Relaxed structures: CrF2

The amount of O in strained CrF2 was varied, by putting it in place of one F atom in cells of 36, 24 and 12 atoms. In each cell the atoms and the lattice normal to the strained plane relaxed.

O substituting for F in CrF2 (P21/c), under -1.2% of biaxial strain in the (100) plane, 4.17% O, spin-polarized, relaxed in PBEsol:
36
Lattice="1.8495 -4.68 6.0644 1.85 4.5496 5.9694 -7.2427 4.5829 2.9254" pbc="T T T"
F -0.144 0.909 2.108
F -2.907 1.406 2.229
Cr -1.719 0.034 2.958
F -0.621 -1.391 3.72
F -0.744 3.118 3.702
F -3.434 3.706 3.686
F 0.666 1.253 5.228
F 0.742 -3.237 5.272
F -2.065 0.746 5.332
Cr -0.868 -2.375 6.027
Cr 1.85 -0.094 6.034
Cr -0.91 2.18 5.961
Cr -3.577 4.568 5.957
F 0.274 3.639 6.539
F -2.457 3.136 6.696
F -5.165 3.644 6.658
F 0.26 -0.977 6.786
F -3.799 5.375 8.212
F -3.765 0.83 8.321
F 1.615 0.8 8.276
F -1.067 1.347 8.278
Cr -2.681 6.812 8.924
Cr 0.028 -0.103 9.018
Cr -2.636 2.256 9.032
F -4.308 7.705 9.593
F -1.468 3.684 9.695
F -4.223 3.142 9.776
F -2.898 5.843 11.193
F -0.135 0.759 11.253
F -2.813 1.375 11.347
Cr -4.456 6.777 11.912
Cr -1.867 4.379 12.034
Cr -4.417 2.273 12.076
F -0.636 3.02 12.758
O -3.432 3.701 12.907
Cr -3.543 4.357 14.723

O substituting for F in CrF2 (P21/c), under -1.2% of biaxial strain in the (100) plane, 6.25% O, spin-polarized, relaxed in PBEsol:
24
Lattice="5.4446 -4.6154 0.0979 5.4453 4.6143 -0.0134 -3.5723 -0.0755 5.906" pbc="T T T"
Cr 2.732 2.304 0.038
Cr 5.445 -0.029 0.062
F 6.55 3.185 0.673
F 6.576 -1.428 0.847
F 3.835 -0.907 0.775
F 9.337 -0.86 0.773
F -0.192 0.884 2.2
F 5.235 0.86 2.245
F 2.518 -3.247 2.254
F 2.553 1.431 2.286
Cr 3.651 -0.026 3.009
Cr 6.377 2.268 2.966
Cr 6.422 -2.257 3.142
Cr 9.04 -0.079 3.05
F 2.051 -0.929 3.717
F 4.787 3.161 3.701
F 4.748 -1.447 3.8
O 7.474 -0.833 3.91
F 0.772 -3.28 5.204
F -1.934 0.819 5.187
F 3.483 0.767 5.233
F 0.755 1.331 5.227
Cr 7.325 -0.198 5.732
Cr 4.605 2.202 5.927

O substituting for F in CrF2 (P21/c), under -1.2% of biaxial strain in the (100) plane, 12.5% O, spin-polarized, relaxed in PBEsol:
12
Lattice="-5.4452 0.0024 -0.1008 1.7501 -4.5306 -2.6966 -1.7506 -4.7006 2.9502" pbc="T T T"
F 0.154 -5.483 -2.094
F -3.884 -3.82 -0.912
F -1.155 -3.28 -0.7
F -1.043 -7.715 -0.453
Cr -2.772 -2.405 -0.043
Cr -0.082 -4.695 0.143
Cr -2.623 -6.793 0.296
F -4.367 -1.471 0.607
F -4.328 -5.991 0.874
O -1.633 -5.346 1.036
F -5.519 -3.724 2.253
Cr -1.728 -4.737 2.834

O substituting for F in CrF2 (P21/c), under -1.2% of biaxial strain in the (100) plane, 12.5% O, spin-polarized, relaxed in r2SCAN+rVV10:
12
Lattice="-5.4447 0.0021 -0.1002 1.7503 -4.5478 -2.74 -1.7509 -4.6818 2.9352" pbc="T T T"
F -3.89 -3.823 -0.986
F -1.181 -3.288 -0.72
F -1.015 -7.715 -0.518
F -3.782 -8.283 -0.435
Cr -2.795 -2.393 -0.082
Cr -0.073 -4.677 0.114
Cr -2.615 -6.796 0.258
F -1.601 -0.919 0.529
F -4.399 -1.473 0.611
F -4.309 -5.976 0.834
O -1.589 -5.382 1.079
Cr -1.729 -4.71 2.824
